Relaxed structures: TiPtS2Se2

Biaxial strain was applied to TiPtS2Se2 in the (11-20) plane. Positive strain is tensile. Indices refer to the conventional cell of the ordered crystal (P-3m1). The atoms and the rest of the lattice relaxed, so that the only stress is the imposed one.

TiPtS2Se2 (P-3m1), relaxed in BEEF-vdW (VASP):
{"group": "P-3m1", "cell": {"a": 3.611, "c": 12.339}, "sites": [["Pt", "1b", 0, 0, 0.5], ["S", "2d", "1/3", "2/3", 0.1088], ["Se", "2d", "1/3", "2/3", 0.6147], ["Ti", "1a", 0, 0, 0]]}

TiPtS2Se2 (P-3m1), relaxed in optB88-vdW (CP2K):
{"group": "P-3m1", "cell": {"a": 3.611, "c": 11.264}, "sites": [["Pt", "1b", 0, 0, 0.5], ["S", "2d", "1/3", "2/3", 0.1197], ["Se", "2d", "1/3", "2/3", 0.6261], ["Ti", "1a", 0, 0, 0]]}

TiPtS2Se2 (P-3m1), -0.75% biaxial strain in the (11-20) plane, relaxed in r2SCAN+rVV10 (our DFT code):
{"group": "C2/m", "cell": {"a": 6.141, "b": 3.584, "c": 11.231, "beta": 90.0}, "sites": [["Pt", "2c", 0, 0, 0.5], ["S", "4i", 0.1663, 0.5, 0.8803], ["Se", "4i", 0.1653, 0.5, 0.3763], ["Ti", "2a", 0, 0, 0]]}

TiPtS2Se2 (P-3m1), -0.75% biaxial strain in the (11-20) plane, relaxed in rVV10 (our DFT code):
{"group": "C2/m", "cell": {"a": 6.247, "b": 3.648, "c": 11.039, "beta": 90.0}, "sites": [["Pt", "2c", 0, 0, 0.5], ["S", "4i", 0.1663, 0.5, 0.8777], ["Se", "4i", 0.1651, 0.5, 0.3714], ["Ti", "2a", 0, 0, 0]]}

TiPtS2Se2 (P-3m1), -0.75% biaxial strain in the (11-20) plane, relaxed in BEEF-vdW (VASP):
{"group": "C2/m", "cell": {"a": 6.206, "b": 3.62, "c": 12.249, "beta": 90.0}, "sites": [["Pt", "2c", 0, 0, 0.5], ["S", "4i", 0.1663, 0.5, 0.89], ["Se", "4i", 0.1651, 0.5, 0.3841], ["Ti", "2a", 0, 0, 0]]}

TiPtS2Se2 (P-3m1), -0.75% biaxial strain in the (11-20) plane, relaxed in optB88-vdW (CP2K):
{"group": "C2/m", "cell": {"a": 6.208, "b": 3.625, "c": 11.177, "beta": 90.0}, "sites": [["Pt", "2c", 0, 0, 0.5], ["S", "4i", 0.1662, 0.5, 0.8792], ["Se", "4i", 0.1651, 0.5, 0.3727], ["Ti", "2a", 0, 0, 0]]}

TiPtS2Se2 (P-3m1), -1.5% biaxial strain in the (11-20) plane, relaxed in r2SCAN+rVV10 (our DFT code):
{"group": "C2/m", "cell": {"a": 6.094, "b": 3.595, "c": 11.146, "beta": 90.0}, "sites": [["Pt", "2c", 0, 0, 0.5], ["S", "4i", 0.1658, 0.5, 0.8792], ["Se", "4i", 0.1639, 0.5, 0.3751], ["Ti", "2a", 0, 0, 0]]}

TiPtS2Se2 (P-3m1), -1.5% biaxial strain in the (11-20) plane, relaxed in rVV10 (our DFT code):
{"group": "C2/m", "cell": {"a": 6.2, "b": 3.662, "c": 10.956, "beta": 90.0}, "sites": [["Pt", "2c", 0, 0, 0.5], ["S", "4i", 0.1658, 0.5, 0.8767], ["Se", "4i", 0.1636, 0.5, 0.3703], ["Ti", "2a", 0, 0, 0]]}

TiPtS2Se2 (P-3m1), -1.5% biaxial strain in the (11-20) plane, relaxed in optB88-vdW (CP2K):
{"group": "C2/m", "cell": {"a": 6.161, "b": 3.637, "c": 11.093, "beta": 90.0}, "sites": [["Pt", "2c", 0, 0, 0.5], ["S", "4i", 0.1658, 0.5, 0.8782], ["Se", "4i", 0.1636, 0.5, 0.3716], ["Ti", "2a", 0, 0, 0]]}

TiPtS2Se2 (P-3m1), -2.25% biaxial strain in the (11-20) plane, relaxed in r2SCAN+rVV10 (our DFT code):
{"group": "C2/m", "cell": {"a": 6.048, "b": 3.607, "c": 11.061, "beta": 90.0}, "sites": [["Pt", "2c", 0, 0, 0.5], ["S", "4i", 0.1653, 0.5, 0.8781], ["Se", "4i", 0.1623, 0.5, 0.3739], ["Ti", "2a", 0, 0, 0]]}

TiPtS2Se2 (P-3m1), -2.25% biaxial strain in the (11-20) plane, relaxed in rVV10 (our DFT code):
{"group": "C2/m", "cell": {"a": 6.153, "b": 3.679, "c": 10.873, "beta": 90.0}, "sites": [["Pt", "2c", 0, 0, 0.5], ["S", "4i", 0.1654, 0.5, 0.8758], ["Se", "4i", 0.1621, 0.5, 0.3692], ["Ti", "2a", 0, 0, 0]]}

TiPtS2Se2 (P-3m1), -2.25% biaxial strain in the (11-20) plane, relaxed in BEEF-vdW (VASP):
{"group": "C2/m", "cell": {"a": 6.113, "b": 3.636, "c": 12.064, "beta": 90.0}, "sites": [["Pt", "2c", 0, 0, 0.5], ["S", "4i", 0.1654, 0.5, 0.8877], ["Se", "4i", 0.1623, 0.5, 0.3814], ["Ti", "2a", 0, 0, 0]]}

TiPtS2Se2 (P-3m1), -2.25% biaxial strain in the (11-20) plane, relaxed in optB88-vdW (CP2K):
{"group": "C2/m", "cell": {"a": 6.114, "b": 3.651, "c": 11.009, "beta": 90.0}, "sites": [["Pt", "2c", 0, 0, 0.5], ["S", "4i", 0.1653, 0.5, 0.8771], ["Se", "4i", 0.1621, 0.5, 0.3704], ["Ti", "2a", 0, 0, 0]]}

TiPtS2Se2 (P-3m1), -2.25% biaxial strain in the (11-20) plane, other dimensions held, relaxed in r2SCAN+rVV10 (our DFT code):
{"group": "C2/m", "cell": {"a": 6.048, "b": 3.572, "c": 11.061, "beta": 90.0}, "sites": [["Pt", "2c", 0, 0, 0.5], ["S", "4i", 0.1656, 0.5, 0.8775], ["Se", "4i", 0.1635, 0.5, 0.3731], ["Ti", "2a", 0, 0, 0]]}

TiPtS2Se2 (P-3m1), -2.25% biaxial strain in the (11-20) plane, other dimensions held, relaxed in rVV10 (our DFT code):
{"group": "C2/m", "cell": {"a": 6.153, "b": 3.634, "c": 10.873, "beta": 90.0}, "sites": [["Pt", "2c", 0, 0, 0.5], ["S", "4i", 0.1658, 0.5, 0.8749], ["Se", "4i", 0.1636, 0.5, 0.3681], ["Ti", "2a", 0, 0, 0]]}

TiPtS2Se2 (P-3m1), -2.25% biaxial strain in the (11-20) plane, other dimensions held, relaxed in BEEF-vdW (VASP):
{"group": "C2/m", "cell": {"a": 6.113, "b": 3.61, "c": 12.064, "beta": 90.0}, "sites": [["Pt", "2c", 0, 0, 0.5], ["S", "4i", 0.1657, 0.5, 0.8872], ["Se", "4i", 0.1632, 0.5, 0.3807], ["Ti", "2a", 0, 0, 0]]}

TiPtS2Se2 (P-3m1), -2.25% biaxial strain in the (11-20) plane, other dimensions held, relaxed in optB88-vdW (CP2K):
{"group": "C2/m", "cell": {"a": 6.114, "b": 3.611, "c": 11.009, "beta": 90.0}, "sites": [["Pt", "2c", 0, 0, 0.5], ["S", "4i", 0.1657, 0.5, 0.8764], ["Se", "4i", 0.1635, 0.5, 0.3695], ["Ti", "2a", 0, 0, 0]]}
